Relaxed structures: Ba2CuGeSi2

One point defect at a time was put into Ba2CuGeSi2: Si vacancy; Ge-on-Si antisite; Cu vacancy. The perfect cell has 24 atoms. Its lattice was held, and the atoms relaxed.

A neutral Si vacancy in Ba2CuGeSi2 (Fmmm), 24-atom cell, relaxed in r2SCAN:
23
Lattice="-8.4286 0 0 0 -5.0221 -7.2961 0 -5.0221 7.2961" pbc="T T T"
Si -6.287 -5.022 -6.056
Si -2.166 -5.022 -5.967
Cu -4.218 -5.022 -4.866
Ge -0.023 -5.022 -4.792
Ba -6.326 -7.488 -3.657
Ba -6.326 -2.556 -3.657
Ge -4.202 -5.022 -2.409
Cu -8.4 -5.022 -2.315
Si -6.331 -5.022 -1.188
Si -2.045 -5.022 -1.207
Ba -0.024 -7.664 -0.008
Ba -4.171 -7.517 0.005
Ba -4.171 -2.527 0.005
Ba -0.024 -2.381 -0.008
Si -6.343 -5.022 1.178
Si -2 -5.022 1.18
Cu -8.369 -5.022 2.341
Ge -4.181 -5.022 2.347
Ba -2.096 -7.468 3.679
Ba -2.096 -2.576 3.679
Cu -4.561 -5.022 4.681
Ge -8.335 -5.022 4.797
Si -6.294 -5.022 6.142

A neutral Si vacancy in Ba2CuGeSi2 (Fmmm), 24-atom cell, relaxed in PBEsol:
23
Lattice="-8.3584 0 0 0 -4.9236 -7.2295 0 -4.9236 7.2295" pbc="T T T"
Si -6.232 -4.924 -5.994
Si -2.149 -4.924 -5.932
Cu -4.183 -4.924 -4.827
Ge -0.022 -4.924 -4.754
Ba -6.266 -7.351 -3.621
Ba -6.266 -2.496 -3.621
Ge -4.167 -4.924 -2.398
Cu -8.334 -4.924 -2.309
Si -6.288 -4.924 -1.187
Si -2.027 -4.924 -1.205
Ba -0.019 -7.493 -0.007
Ba -4.139 -7.372 0.002
Ba -4.139 -2.475 0.002
Ba -0.019 -2.354 -0.007
Si -6.298 -4.924 1.175
Si -1.984 -4.924 1.166
Cu -8.311 -4.924 2.333
Ge -4.148 -4.924 2.33
Ba -2.081 -7.318 3.647
Ba -2.081 -2.529 3.647
Cu -4.481 -4.924 4.666
Ge -8.288 -4.924 4.767
Si -6.245 -4.924 6.089

A neutral Ge-on-Si antisite in Ba2CuGeSi2 (Fmmm), 24-atom cell, relaxed in r2SCAN:
24
Lattice="-8.4286 0 0 0 -5.0221 -7.2961 0 -5.0221 7.2961" pbc="T T T"
Si -6.277 -5.022 -6.098
Si -2.153 -5.022 -6.055
Cu -4.219 -5.022 -4.924
Ge -8.424 -5.022 -4.844
Ba -6.315 -7.527 -3.65
Ba -6.315 -2.518 -3.65
Cu -8.425 -5.022 -2.354
Ge -4.212 -5.022 -2.435
Si -6.363 -5.022 -1.196
Si -2.059 -5.022 -1.196
Ba 0 -7.608 0.001
Ba -4.213 -7.463 0.002
Ba -4.213 -2.581 0.002
Ba 0 -2.436 0.001
Si -6.364 -5.022 1.191
Si -2.059 -5.022 1.195
Cu -8.422 -5.022 2.35
Ge -4.215 -5.022 2.427
Ba -2.102 -7.526 3.654
Ba -2.102 -2.518 3.654
Ge -8.395 -5.022 4.833
Cu -4.277 -5.022 4.894
Si -6.281 -5.022 6.104
Ge -2.167 -5.022 6.095

A neutral Ge-on-Si antisite in Ba2CuGeSi2 (Fmmm), 24-atom cell, relaxed in PBEsol:
24
Lattice="-8.3584 0 0 0 -4.9236 -7.2295 0 -4.9236 7.2295" pbc="T T T"
Si -6.221 -4.924 -6.037
Si -2.139 -4.924 -5.996
Cu -4.185 -4.924 -4.869
Ge -8.353 -4.924 -4.795
Ba -6.262 -7.38 -3.617
Ba -6.262 -2.468 -3.617
Ge -4.176 -4.924 -2.418
Cu -8.355 -4.924 -2.344
Si -6.314 -4.924 -1.19
Si -2.038 -4.924 -1.19
Ba -8.356 -7.451 0.002
Ba -4.18 -7.32 0.002
Ba -4.18 -2.527 0.002
Ba -8.356 -2.396 0.002
Si -6.315 -4.924 1.184
Si -2.038 -4.924 1.187
Cu -8.353 -4.924 2.339
Ge -4.179 -4.924 2.409
Ba -2.085 -7.38 3.619
Ba -2.085 -2.467 3.619
Ge -8.326 -4.924 4.784
Cu -4.238 -4.924 4.841
Si -6.225 -4.924 6.046
Ge -2.153 -4.924 6.036

A neutral Cu vacancy in Ba2CuGeSi2 (Fmmm), 24-atom cell, relaxed in r2SCAN:
23
Lattice="-8.4286 0 0 0 -5.0221 -7.2961 0 -5.0221 7.2961" pbc="T T T"
Si -6.322 -5.022 -6.055
Si -2.106 -5.022 -6.055
Cu -4.214 -5.022 -4.933
Ge 0 -5.022 -4.77
Ge -4.214 -5.022 -2.463
Cu 0 -5.022 -2.366
Si -6.379 -5.022 -1.234
Si -2.05 -5.022 -1.234
Ba -4.214 -7.534 -0.062
Ba -4.214 -2.51 -0.062
Ba 0 -7.598 0.029
Ba 0 -2.446 0.029
Si -6.341 -5.022 1.126
Si -2.088 -5.022 1.126
Ge -4.214 -5.022 2.316
Cu 0 -5.022 2.34
Ba -6.287 -7.456 3.67
Ba -2.142 -7.456 3.67
Ba -6.287 -2.589 3.67
Ba -2.142 -2.589 3.67
Ge 0 -5.022 4.903
Si -6.343 -5.022 6.176
Si -2.085 -5.022 6.176

A neutral Cu vacancy in Ba2CuGeSi2 (Fmmm), 24-atom cell, relaxed in PBEsol:
23
Lattice="-8.3584 0 0 0 -4.9236 -7.2295 0 -4.9236 7.2295" pbc="T T T"
Si -6.259 -4.924 -6.004
Si -2.1 -4.924 -6.004
Cu -4.179 -4.924 -4.88
Ge 0 -4.924 -4.733
Ge -4.179 -4.924 -2.442
Cu 0 -4.924 -2.351
Si -6.327 -4.924 -1.222
Si -2.031 -4.924 -1.222
Ba -4.179 -7.381 -0.057
Ba -4.179 -2.466 -0.057
Ba 0 -7.442 0.025
Ba 0 -2.405 0.025
Si -6.296 -4.924 1.133
Si -2.063 -4.924 1.133
Ge -4.179 -4.924 2.328
Cu 0 -4.924 2.334
Ba -6.236 -7.32 3.634
Ba -2.122 -7.32 3.634
Ba -6.236 -2.527 3.634
Ba -2.122 -2.527 3.634
Ge 0 -4.924 4.84
Si -6.268 -4.924 6.098
Si -2.09 -4.924 6.098
